Crystal record: SnGe2WO8 (P2)

SnGe2WO8 was derived from SnGe2SiO8 (P2; itself made from GeO2 by substitution) by replacing Si by W.

Method
PBEsol: plane-wave DFT (VASP), gave the structure
PET-OMat-S: machine-learned potential, relaxed for itself
r2SCAN+rVV10: meta-GGA DFT (VASP), at the PBEsol geometry

Computing times, on virtual CPUs of a shared server
Method | k-points | One run
PBEsol (VASP) | 7×6×7 | 2.9 min on 4 CPUs
r2SCAN+rVV10 (VASP) | 7×6×7 | 7 min on 4 CPUs
PET-OMat-S | n/a | under 1 s on 1 CPU
One run is the wall time to compute the 12-atom cell from scratch, at fixed geometry with those k-points, plus any analysis of its bands, orbitals and charges, which differs between methods.

Spin-orbit coupling is left out of the properties listed below, though the crystal holds W.

Properties
Band gap (eV): PBEsol gives 0.96, r2SCAN+rVV10 gives 1.09
Formation energy (eV/atom): PBEsol gives −1.727
Volume per atom (Å³): PBEsol gives 11.86, PET-OMat-S gives 12.44

In PBEsol the gap is indirect; the valence edge is mainly O p and Ge s.

Stability
At 0 K, PET-OMat-S finds a vibration that is very soft or unstable.

Structure
data_SnGe2WO8
_symmetry_space_group_name_H-M 'P2'
_symmetry_Int_Tables_number 3
_cell_length_a 4.766
_cell_length_b 5.884
_cell_length_c 5.076
_cell_angle_alpha 90
_cell_angle_beta 90.74
_cell_angle_gamma 90
loop_
_atom_site_label
_atom_site_fract_x
_atom_site_fract_y
_atom_site_fract_z
O1 0.7655 0.8887 0.1864
O2 0.2174 0.6431 0.3109
O3 0.233 0.0967 0.3575
O4 0.6706 0.3963 0.2261
W1 0 0.8402 0.5
Ge1 0.5 0.276 0.5
Ge2 0 0.1777 0
Sn1 0.5 0.6564 0